CaGd2Se4 (Pnma)

The starting structure is that of CaTm2S4 (Pnma), with Tm replaced by Gd, and S replaced by Se.

VASP relaxed the atoms and the lattice in PBE+U, with PBE PAW potentials (Ca_pv, Se, Gd), a 520 eV cutoff, Gaussian smearing of 0.05 eV, U = 6 eV on Gd f and 2×6×2 k-points along the computed cell's own vectors. The spins are collinear and spin–orbit coupling is left out, so no moment has an orbital part. An atom's moment is the part within a sphere round it, so the atoms' moments needn't add up to the cell's. In a test, a search of spin orders like the one below ended with antiparallel spins for three in four known antiferromagnets, and with parallel ones for seven in eight ferromagnets.

Computing times, on virtual CPUs of a shared Intel Xeon server
Method | k-points | Work | Runs | Total CPU time
PBE+U (VASP) | 2×6×2 | 1 cell of 28 atoms, relaxed | 5 | 43 h
A total includes any relaxation, mostly from another method's geometry, and further runs for band edges, spin states, other properties or references, whose cells and meshes can differ.

The PBE+U formation energy is against the pure elements, each relaxed by the same method. It includes the fitted corrections of Wang et al. (2021) that the Materials Project uses: −0.472 eV for each Se. In a test on known compounds, such values lay typically 0.05 eV per atom from measured enthalpies, and over 0.18 in one case of ten. It doesn't show whether the crystal is stable against other compounds.

The crystal is orthorhombic (Pnma). Its 28-atom cell in POSCAR format:
CaGd2Se4
1.0
13.689 0 0
0 4.1075 0
0 0 13.9178
Ca Se Gd
4 16 8
Direct
0.3707 0.25 0.4188
0.8707 0.25 0.0812
0.6293 0.75 0.5812
0.1293 0.75 0.9188
0.2163 0.25 0.7636
0.7163 0.25 0.7364
0.7837 0.75 0.2364
0.2837 0.75 0.2636
0.255 0.25 0.0221
0.755 0.25 0.4779
0.745 0.75 0.9779
0.245 0.75 0.5221
0.4725 0.25 0.6153
0.9725 0.25 0.8847
0.5275 0.75 0.3847
0.0275 0.75 0.1153
0.0344 0.25 0.3818
0.5344 0.25 0.1182
0.9656 0.75 0.6182
0.4656 0.75 0.8818
0.1082 0.25 0.5824
0.6082 0.25 0.9176
0.8918 0.75 0.4176
0.3918 0.75 0.0824
0.1468 0.25 0.2015
0.6468 0.25 0.2985
0.8532 0.75 0.7985
0.3532 0.75 0.7015

Spin moments in μB, in the same order of atoms:
PBE+U: −0.01 −0.01 0.01 0.01 0.01 0.01 −0.01 −0.01 0.01 0.01 −0.01 −0.01 0.02 0.02 −0.02 −0.02 0.01 0.01 −0.01 −0.01 6.87 6.87 −6.87 −6.87 6.87 6.87 −6.87 −6.87

Property | Method and value
Net spin moment of the 28-atom cell | PBE+U gives 0.00 μB
Formation energy | PBE+U gives −2.167 eV/atom
Volume | PBE+U gives 27.95 Å³ per atom

In PBE+U the state given has antiparallel spins that cancel, and a gap at the computed k-points. Its spins started with sizes of 7 μB on Gd. The crystal was first relaxed from a start with parallel spins, and two other patterns of signs were then tried at that geometry. The lower lay 1 meV per atom of Gd below the first state, so it was relaxed in its turn and is the one given. The first had parallel spins, with a net moment of 56.00 μB for this cell. So small a difference leaves the true order open. The relaxation kept the symmetry of the atoms and their starting spins. Any distortions of under 0.02 Å were then averaged out.